Relaxed structures: In2O2ClBr

Shear strain was applied to In2O2ClBr between [100] and [001]. The strain is the decrease of the right angle between them, in hundredths of a radian. Indices refer to the conventional cell of the ordered crystal (Pmm2). Only the atoms relaxed in the strained cells.

In2O2ClBr (Pmm2), +0.75% shear strain between [100] and [001], relaxed in PBE+D3(BJ) (VASP):
{"group": "Pm", "cell": {"a": 3.61, "b": 4.111, "c": 8.404, "beta": 90.43}, "sites": [["Br", "1a", 0.5044, 0, 0.8514], ["Cl", "1b", 0.9958, 0.5, 0.1621], ["In", "1a", 0.0016, 0, 0.6172], ["In", "1b", 0.4983, 0.5, 0.3769], ["O", "1a", 0.4992, 0, 0.454], ["O", "1b", 0.0006, 0.5, 0.5384]]}

In2O2ClBr (Pmm2), +1.5% shear strain between [100] and [001], relaxed in PBE+D3(BJ) (VASP):
{"group": "Pm", "cell": {"a": 3.61, "b": 4.111, "c": 8.404, "beta": 90.86}, "sites": [["Br", "1a", 0.5088, 0, 0.8514], ["Cl", "1b", 0.9916, 0.5, 0.1621], ["In", "1a", 0.0032, 0, 0.6172], ["In", "1b", 0.4966, 0.5, 0.3769], ["O", "1a", 0.4985, 0, 0.454], ["O", "1b", 0.0013, 0.5, 0.5384]]}

In2O2ClBr (Pmm2), +2.25% shear strain between [100] and [001], relaxed in PBE+D3(BJ) (VASP):
{"group": "Pm", "cell": {"a": 3.61, "b": 4.111, "c": 8.404, "beta": 91.29}, "sites": [["Br", "1a", 0.5132, 0, 0.8514], ["Cl", "1b", 0.9874, 0.5, 0.1621], ["In", "1a", 0.0047, 0, 0.6172], ["In", "1b", 0.495, 0.5, 0.377], ["O", "1a", 0.4977, 0, 0.454], ["O", "1b", 0.002, 0.5, 0.5384]]}
